Relaxed structures: Fe3PtNi8

The amount of Co in Fe3PtNi8 was varied, by putting it in place of one Ni atom (site 1 of 5) in cells of 48, 24 and 12 atoms. In each cell the atoms and the lattice relaxed.

Co substituting for Ni (site 1 of 5) in Fe3PtNi8 (Pmmm), 3.12% Co, spin-polarized, relaxed in PBEsol:
{"group": "Fmm2", "cell": {"a": 7.084, "b": 14.205, "c": 21.12}, "sites": [["Co", "4a", 0, 0, 0.169], ["Fe", "8b", 0.25, 0.25, 0.0884], ["Fe", "8b", 0.25, 0.25, 0.25], ["Fe", "8b", 0.25, 0.25, 0.4116], ["Fe", "8d", 0.2484, 0, 0.0889], ["Fe", "8d", 0.2485, 0, 0.2495], ["Fe", "8d", 0.2499, 0, 0.4116], ["Ni", "4a", 0, 0, 0.331], ["Ni", "4a", 0, 0, 0.669], ["Ni", "4a", 0, 0, 0.8309], ["Ni", "8c", 0, 0.1249, 0.9125], ["Ni", "8c", 0, 0.125, 0.4124], ["Ni", "8c", 0, 0.125, 0.5876], ["Ni", "8c", 0, 0.125, 0.75], ["Ni", "8c", 0, 0.1251, 0.25], ["Ni", "8c", 0, 0.1251, 0.0875], ["Ni", "8c", 0, 0.2498, 0.831], ["Ni", "8c", 0, 0.25, 0.669], ["Ni", "16e", 0.2496, 0.1251, 0.669], ["Ni", "16e", 0.2499, 0.125, 0.331], ["Ni", "16e", 0.2499, 0.125, 0.0001], ["Pt", "4a", 0, 0, 0.5001], ["Pt", "4a", 0, 0, 0], ["Pt", "8c", 0, 0.2499, 0.5]]}

Co substituting for Ni (site 1 of 5) in Fe3PtNi8 (Pmmm), 6.25% Co, spin-polarized, relaxed in PBEsol:
24
Lattice="-3.5629 3.5433 0 -3.5629 -3.5433 0 3.5629 0 10.526" pbc="T T T"
Fe -3.563 -3.534 0.012
Ni -1.78 -1.772 0.002
Fe -3.563 -0.009 0.012
Ni -1.783 1.772 0.002
Co -3.563 -1.772 1.704
Ni -5.344 0 1.705
Ni -1.781 0 1.705
Ni -3.563 1.772 1.704
Ni -1.781 -1.772 3.419
Fe -3.563 -0.01 3.39
Fe 0 0.01 3.39
Ni -1.782 1.772 3.419
Pt 0 -1.772 5.263
Ni -1.781 0 5.262
Ni 1.781 0 5.262
Pt 0 1.772 5.263
Ni -1.782 -1.772 7.106
Fe -3.563 0.001 7.125
Fe 0 -0.001 7.125
Ni -1.781 1.772 7.106
Ni 0 -1.772 8.822
Ni -1.781 0 8.822
Ni 1.781 0 8.822
Ni 0 1.772 8.82

Co substituting for Ni (site 1 of 5) in Fe3PtNi8 (Pmmm), 12.5% Co, spin-polarized, relaxed in PBEsol:
12
Lattice="3.5687 0 0 0 3.534 0 0 0 10.5115" pbc="T T T"
Fe 0 0 0.021
Ni 1.784 1.767 0.006
Ni 1.784 0 1.704
Co 0 1.767 1.701
Fe 0 0 3.375
Ni 1.784 1.767 3.409
Ni 1.784 0 5.253
Pt 0 1.767 5.254
Fe 0 0 7.116
Ni 1.784 1.767 7.096
Ni 1.784 0 8.811
Ni 0 1.767 8.811
